Triclinic Ba8Sn3GeP8 from first principles

This crystal was built from Ba2GeP2 (P21/c) by replacing 75% of the Ge by Sn in an ordered pattern.

VASP relaxed the cell in r2SCAN, with PBE PAW potentials (P, Ge_d, Sn_d, Ba_sv_GW), a 520 eV cutoff, Gaussian smearing of 0.02 eV. That geometry also served for the hybrid HSE06 (VASP).

Computing times, on virtual CPUs of a shared Intel Xeon server
Method | k-points | One run
r2SCAN (VASP) | 3×3×3 | not given
r2SCAN (GPAW) | 3×3×3 | 28 min on 8 CPUs
HSE06 (VASP) | 2×1×2 | not given
One run is the wall time to compute the 20-atom cell from scratch, at fixed geometry with those k-points, plus any analysis of its bands, orbitals and charges, which differs between methods.

The formation energy's elemental references include orthorhombic P.

The crystal is triclinic (P1). Its primitive cell in extended XYZ format, in Å:
20
Lattice="8.7647 -0.0412 0.0725 -0.0456 9.7175 0.0028 -2.0629 0.012 7.3923" pbc="T T T"
P 0.549 5.966 4.886
P 6.13 3.713 2.606
P 4.955 0.925 6.315
P 1.58 8.617 1.189
P 0.754 1.031 4.899
P 5.885 8.718 2.425
P 4.915 5.844 6.261
P 1.78 3.827 1.208
Sn 1.043 0.43 7.294
Sn 4.67 5.295 3.855
Sn 1.99 4.388 3.616
Ge 5.584 9.324 0.223
Ba -0.439 1.304 1.892
Ba 7.072 8.349 5.512
Ba 8.143 6.157 1.827
Ba -1.462 3.527 5.632
Ba 3.842 6.465 0.677
Ba 2.88 3.288 6.819
Ba 3.878 1.546 3.088
Ba 2.811 8.17 4.452

Property | Method and value
Band gap (eV) | r2SCAN gives 0.62, HSE06 gives 0.88
Formation energy (eV/atom) | r2SCAN gives −1.009
Volume per atom (Å³) | r2SCAN gives 31.55
Harmonic-mean electron mass (m_e) | r2SCAN gives 0.580

In r2SCAN the gap is indirect; the conduction edge is mainly Sn p and P p.

At 0 K, the machine-learned potential PET-MAD-S 1.6 finds no imaginary vibration in a supercell of 80 atoms. Its r2SCAN energy of mixing from Ba2GeP2 and Ba2SnP2 in the P21/c structure is +5 meV/atom.